Relaxed structures: Sc4As3Se

In Sc4As3Se, every Se atom was replaced by S or Te. Each began in the structure of Sc4As3Se, and the atoms and the lattice relaxed within its symmetry.

Sc4As3Se (Cmmm), relaxed in MS-B86bl (VASP):
{"group": "Cmmm", "cell": {"a": 7.782, "b": 10.987, "c": 3.892}, "sites": [["As", "2c", 0, 0.5, 0.5], ["As", "4e", 0.25, 0.25, 0], ["Sc", "4g", 0.242, 0.5, 0], ["Sc", "4j", 0, 0.2526, 0.5], ["Se", "2d", 0, 0, 0.5]]}

Sc4As3Se (Cmmm), relaxed in LDA (CP2K):
{"group": "Cmmm", "cell": {"a": 7.583, "b": 10.707, "c": 3.785}, "sites": [["As", "2c", 0, 0.5, 0.5], ["As", "4e", 0.25, 0.25, 0], ["Sc", "4g", 0.2435, 0.5, 0], ["Sc", "4j", 0, 0.2527, 0.5], ["Se", "2d", 0, 0, 0.5]]}

Sc4As3S (Cmmm), relaxed in MS-B86bl (VASP):
{"group": "Cmmm", "cell": {"a": 7.709, "b": 10.88, "c": 3.853}, "sites": [["As", "2c", 0, 0.5, 0.5], ["As", "4e", 0.25, 0.25, 0], ["S", "2d", 0, 0, 0.5], ["Sc", "4g", 0.249, 0.5, 0], ["Sc", "4j", 0, 0.2495, 0.5]]}

Sc4As3Te (Cmmm), relaxed in MS-B86bl (VASP):
{"group": "Cmmm", "cell": {"a": 7.949, "b": 11.197, "c": 3.95}, "sites": [["As", "2c", 0, 0.5, 0.5], ["As", "4e", 0.25, 0.25, 0], ["Sc", "4g", 0.2307, 0.5, 0], ["Sc", "4j", 0, 0.2595, 0.5], ["Te", "2d", 0, 0, 0.5]]}

Sc4As3S (Cmmm), held on the lattice of Sc4As3Se, relaxed in r2SCAN (our DFT code):
{"group": "Cmmm", "cell": {"a": 7.745, "b": 10.934, "c": 3.866}, "sites": [["As", "2c", 0, 0.5, 0.5], ["As", "4e", 0.25, 0.25, 0], ["S", "2d", 0, 0, 0.5], ["Sc", "4g", 0.2487, 0.5, 0], ["Sc", "4j", 0, 0.2501, 0.5]]}

Sc4As3S (Cmmm), held on the lattice of Sc4As3Se, relaxed in PBEsol (our DFT code):
{"group": "Cmmm", "cell": {"a": 7.655, "b": 10.809, "c": 3.821}, "sites": [["As", "2c", 0, 0.5, 0.5], ["As", "4e", 0.25, 0.25, 0], ["S", "2d", 0, 0, 0.5], ["Sc", "4g", 0.2494, 0, 0], ["Sc", "4j", 0, 0.2492, 0.5]]}

Sc4As3S (Cmmm), held on the lattice of Sc4As3Se, relaxed in MS-B86bl (VASP):
{"group": "Cmmm", "cell": {"a": 7.784, "b": 10.988, "c": 3.892}, "sites": [["As", "2c", 0, 0.5, 0.5], ["As", "4e", 0.25, 0.25, 0], ["S", "2d", 0, 0, 0.5], ["Sc", "4g", 0.2485, 0.5, 0], ["Sc", "4j", 0, 0.2499, 0.5]]}

Sc4As3S (Cmmm), held on the lattice of Sc4As3Se, relaxed in HSE06 (our DFT code):
{"group": "Cmmm", "cell": {"a": 7.72, "b": 10.921, "c": 3.858}, "sites": [["As", "2c", 0, 0.5, 0.5], ["As", "4e", 0.25, 0.25, 0], ["S", "2d", 0, 0, 0.5], ["Sc", "4g", 0.2486, 0.5, 0], ["Sc", "4j", 0, 0.2501, 0.5]]}

Sc4As3S (Cmmm), held on the lattice of Sc4As3Se, relaxed in LDA (CP2K):
{"group": "Cmmm", "cell": {"a": 7.583, "b": 10.708, "c": 3.785}, "sites": [["As", "2c", 0, 0.5, 0.5], ["As", "4e", 0.25, 0.25, 0], ["S", "2d", 0, 0, 0.5], ["Sc", "4g", 0.2491, 0, 0], ["Sc", "4j", 0, 0.2491, 0.5]]}
